Relaxed structures: Ti3Sn

Films of Ti3Sn with (0001) faces were cut to different thicknesses. Each has the bulk's composition, and bare surfaces. The in-plane lattice was held at the bulk's, and all atoms relaxed.

The (0001) surface of Ti3Sn (P63/mmc), 4.7 Å film, relaxed in PBEsol (Quantum ESPRESSO):
8
Lattice="5.8431 0 0 -2.9215 5.0602 0 0 0 15.3493" pbc="T T F"
Sn 0 3.373 6.19
Ti 1.519 0.877 6.682
Ti 4.324 0.877 6.682
Ti 2.922 3.306 6.682
Ti 0 1.754 8.667
Ti -1.402 4.183 8.667
Ti 1.402 4.183 8.667
Sn 2.922 1.687 9.159

The (0001) surface of Ti3Sn (P63/mmc), 7.0 Å film, relaxed in PBEsol (Quantum ESPRESSO):
12
Lattice="5.8431 0 0 -2.9215 5.0602 0 0 0 17.6985" pbc="T T F"
Sn 0 3.373 6.256
Ti 1.467 0.847 6.589
Ti 4.376 0.847 6.589
Ti 2.922 3.367 6.589
Ti 0 1.66 8.849
Sn 2.922 1.687 8.849
Ti -1.484 4.23 8.849
Ti 1.484 4.23 8.849
Ti 1.467 0.847 11.109
Ti 4.376 0.847 11.109
Ti 2.922 3.367 11.109
Sn 0 3.373 11.443

The (0001) surface of Ti3Sn (P63/mmc), 9.4 Å film, relaxed in PBEsol (Quantum ESPRESSO):
16
Lattice="5.8431 0 0 -2.9215 5.0602 0 0 0 20.0478" pbc="T T F"
Sn 0 3.373 6.226
Ti 1.496 0.864 6.623
Ti 4.347 0.864 6.623
Ti 2.922 3.333 6.623
Ti 0 1.658 8.775
Ti -1.486 4.231 8.775
Ti 1.486 4.231 8.775
Sn 2.922 1.687 8.936
Sn 0 3.373 11.112
Ti 1.436 0.829 11.273
Ti 4.407 0.829 11.273
Ti 2.922 3.402 11.273
Ti 0 1.728 13.425
Ti -1.425 4.196 13.425
Ti 1.425 4.196 13.425
Sn 2.922 1.687 13.822
